Crystal record: PbGe10C3 (Imm2)

PbGe10C3 was derived from SnGe10C3 (Imm2; itself made from Ge by substitution) by replacing Sn by Pb.

The geometry is from r2SCAN (VASP, 520 eV cutoff) under symmetry constraints. Values from PBEsol (VASP) and the machine-learned potential PET-MAD-S 1.6 follow a separate relaxation.

Computing times, on virtual CPUs of a shared Intel Xeon server
Method | k-points | One run
r2SCAN (VASP) | 8×8×8 | 4.2 min on 16 CPUs
PBEsol (VASP) | 8×8×8 | 4.1 min on 12 CPUs
PET-MAD-S 1.6 | n/a | under 1 s on 1 CPU
One run is the wall time to compute the 14-atom cell from scratch, at fixed geometry with those k-points, plus any analysis of its bands, orbitals and charges, which differs between methods.

The cell's proportions changed by 26% as it relaxed. A machine-learned potential finds that this structure, once disturbed, distorts and gains at least 212 meV per atom. The formation energy's elemental references include diamond-cubic C. The density of states is a broadened average over interpolated bands, and can be 20% or more from the value at the Fermi level itself.

The crystal is orthorhombic (Imm2). Its primitive cell in POSCAR format:
PbGe10C3
1.0
0 -3.6226 0
-3.4112 0 0
1.7056 -1.8113 -22.2865
C Ge Pb
3 10 1
Direct
0.022 0.978 0.9559
0.2667 0.7333 0.4666
0.5418 0.9582 0.9164
0.9975 0.5025 0.005
0.4617 0.5383 0.0766
0.8356 0.1644 0.3289
0.7917 0.7083 0.4166
0.2421 0.2579 0.5158
0.7073 0.2927 0.5854
0.6708 0.8292 0.6584
0.1369 0.8631 0.7262
0.1002 0.3998 0.7995
0.5655 0.4345 0.869
0.4102 0.0898 0.1796

At 0 K, PET-MAD-S 1.6 finds it unstable, with imaginary vibration at the zone centre (down to 548i cm⁻¹). In r2SCAN it is unstable against its elements.

Method | Formation energy (eV/atom) | Volume per atom (Å³) | Density of states within 0.4 eV of E_F (states/eV per atom)
r2SCAN | 0.693 | 19.67 | 0.23
PBEsol | 0.668 | 19.09 | 0.29
PET-MAD-S 1.6 | 0.696 | 19.23 | n/a

It has no band gap in r2SCAN, and the states at the Fermi level are mainly Ge p. With 11×11×11 k-points in place of 8×8×8, r2SCAN gives a density of states within 0.4 eV of E_F of 0.21 states/eV per atom.